Ta6Pt7 (R-3m)

This crystal was built from Ta6Ni7 (R-3m) by replacing Ni by Pt.

How was it computed?
The geometry is from r2SCAN (500 eV cutoff) under symmetry constraints. Values from the hybrid HSE06, PBEsol and the machine-learned potential PET-OMat-S follow a separate relaxation.

Computing times, on virtual CPUs of a shared AMD EPYC server
Method | k-points | One run
r2SCAN | 8×8×8 | 2.2 min on 1 CPU
PBEsol | 8×8×8 | 83 s on 1 CPU
r2SCAN (second run) | 8×8×8 | 75 s on 1 CPU
HSEsol | 8×8×8 | 58 s on 16 CPUs
HSE06 | 8×8×8 | 69 s on 16 CPUs
PET-OMat-S | n/a | under 1 s on 1 CPU
One run is the wall time to compute the 13-atom cell from scratch, at fixed geometry with those k-points, plus any analysis of its bands, orbitals and charges, which differs between methods.

HSE06 tends to make a metal's bands too wide and its moments too large, so a GGA is often nearer to measurement. The density of states is a broadened average over interpolated bands, and can be 20% or more from the value at the Fermi level itself.

Where are the atoms?
The crystal is trigonal (R-3m). Its primitive cell in POSCAR format:
Ta6Pt7
1.0
-5.1965 0 0
2.5982 -4.5003 0
2.5982 1.5001 9.2002
Pt Ta
7 6
Direct
0 0 0
0.6717 0.0866 0.7583
0.3283 0.9134 0.2417
0.6717 0.5851 0.7583
0.3283 0.4149 0.2417
0.1732 0.0866 0.7583
0.8268 0.9134 0.2417
0.3345 0.1673 0.5018
0.6655 0.8327 0.4982
0.6924 0.3462 0.0386
0.3076 0.6538 0.9614
0.9058 0.4529 0.3588
0.0942 0.5471 0.6412

What does the calculation predict?
Property | r2SCAN | HSE06 | PBEsol | PET-OMat-S
Formation energy (eV/atom) | −0.475 | −0.552 | −0.461 | −0.477
Volume per atom (Å³) | 16.55 | 16.45 | 16.31 | 16.90
Bulk modulus (GPa) | 263 | n/a | 269 | 235
Density of states within 0.4 eV of E_F (states/eV per atom) | 0.74 | 0.61 | 0.77 | n/a
Shear modulus (GPa) | 80 | n/a | 85 | 55
Highest phonon at Γ (cm⁻¹) | n/a | n/a | 282 | 266

It has no band gap in r2SCAN, and the states at the Fermi level are mainly Ta d and Pt d. It has none in HSEsol or HSE06 either.

What is known of its stability?
At 0 K, PBEsol finds a vibration that is very soft or unstable.